Crystal record: TaNbAsBi (Cm)

This crystal was built from Nb2AsP (Cm; itself made from NbP by substitution) by making a 1 + 1 superlattice of Nb and Ta (100) planes ({001} on the underlying tetragonal axes), then replacing P by Bi.

How was it computed?
VASP relaxed the cell in r2SCAN, with PBE PAW potentials (As, Nb_sv, Ta_pv, Bi_d), a 520 eV cutoff, Gaussian smearing of 0.1 eV. A copy was also relaxed with PBEsol (VASP) and the machine-learned potential PET-MAD-S 1.6.

Computing times, on virtual CPUs of a shared Intel Xeon server
Method | k-points | One run
r2SCAN (VASP) | 11×11×6 | not given
r2SCAN (GPAW) | 11×11×6 | 19 min on 8 CPUs
PBEsol (VASP) | 11×11×6 | not given
LAK (VASP) | 11×11×6 | not given
HSE06 (VASP) | 6×6×3 | not given
PET-MAD-S 1.6 | n/a | under 1 s on 1 CPU
One run is the wall time to compute the 8-atom cell from scratch, at fixed geometry with those k-points, plus any analysis of its bands, orbitals and charges, which differs between methods.

The density of states is a broadened average over interpolated bands, and can be 20% or more from the value at the Fermi level itself.

Where are the atoms?
data_TaNbAsBi
_symmetry_space_group_name_H-M 'Cm'
_symmetry_Int_Tables_number 8
_cell_length_a 12.58
_cell_length_b 3.616
_cell_length_c 7.364
_cell_angle_alpha 90
_cell_angle_beta 105.88
_cell_angle_gamma 90
loop_
_atom_site_label
_atom_site_fract_x
_atom_site_fract_y
_atom_site_fract_z
Bi1 0.9192 0 0.9638
Bi2 0.1697 0 0.8369
As1 0.9175 0 0.4498
As2 0.1673 0 0.3408
Ta1 0.4884 0 0.7091
Nb1 0.7534 0 0.5998
Ta2 0.507 0 0.2774
Nb2 0.7469 0 0.1572

What does the calculation predict?
Formation energy (eV/atom): r2SCAN gives −0.148, PBEsol gives −0.147, PET-MAD-S 1.6 gives −0.155
Volume per atom (Å³): r2SCAN gives 20.14, PBEsol gives 19.66, PET-MAD-S 1.6 gives 20.03
Bulk modulus (GPa): PET-MAD-S 1.6 gives 134
Density of states at E_F (states/eV per atom): r2SCAN gives 0.23, PBEsol gives 0.27

It has no band gap in r2SCAN, and the states at the Fermi level are mainly Nb d and Ta d.

What is known of its stability?
At 0 K, PET-MAD-S 1.6 finds no imaginary vibration in a supercell of 32 atoms.